Crystal record: HfGe3Si4O16 (P1)

This crystal was derived from SnSiO4 (P21; itself made from SiO2 by substitution) by replacing Sn by Hf, then replacing 75% of the Hf by Ge in an ordered pattern.

We optimised the atoms and lattice with plane-wave PBEsol. We then ran the hybrid PBE0 on the result.

Computing times, on virtual CPUs of a shared Intel Xeon (Granite Rapids) server
Method | k-points | One run
PBEsol | 3×3×3 | 3.8 min on 1 CPU
r2SCAN | 3×3×3 | 75 s on 2 CPUs
PBE0 | 2×2×2 | 11 min on 2 CPUs
One run is the wall time to compute the 24-atom cell from scratch, at fixed geometry with those k-points, plus any analysis of its bands, orbitals and charges, which differs between methods.

The crystal is triclinic, P1 (No. 1), with a = 7.250 Å, b = 7.260 Å, c = 7.544 Å, α = 90.8°, β = 90.0°, γ = 90.0°. Its sites are O (0.933, 0.073, 0.658), (0.678, 0.678, 0.864), (0.298, 0.785, 0.857), (0.476, 0.055, 0.133), (0.907, 0.595, 0.125), (0.838, 0.354, 0.865), (0.816, 0.803, 0.406), (0.433, 0.555, 0.583), (0.053, 0.927, 0.171), (0.709, 0.208, 0.397), (0.157, 0.654, 0.370), (0.316, 0.317, 0.351), (0.173, 0.208, 0.880), (0.548, 0.945, 0.628), (0.581, 0.434, 0.107), (0.083, 0.410, 0.607); Si (0.751, 0.514, 0.991), (0.246, 0.485, 0.480), (0.981, 0.745, 0.269), (0.006, 0.265, 0.750); Ge (0.491, 0.734, 0.729), (0.526, 0.255, 0.251), (0.752, 0.006, 0.518); Hf (0.248, 0.994, 0.011).

Band gap (eV): PBEsol gives 4.44, PBE0 gives 7.08
Formation energy (eV/atom): PBEsol gives −2.431
Volume per atom (Å³): PBEsol gives 16.54

In PBEsol the gap is direct; the valence edge is mainly O p.

At 0 K, the machine-learned potential MACE-MPA-0 finds no imaginary vibration at the zone centre.